Relaxed structures: HfC

In HfC, a fraction x of the Hf atoms was replaced by Sn. Every composition used one cell of 8 atoms with 4 of these sites, and the atoms and the lattice relaxed.

HfSnC2 (P-4m2), relaxed in PBE (GPAW):
{"group": "P-4m2", "cell": {"a": 3.602, "c": 5.055}, "sites": [["C", "2g", 0, 0.5, 0.256], ["Hf", "1d", 0, 0, 0.5], ["Sn", "1b", 0.5, 0.5, 0]]}
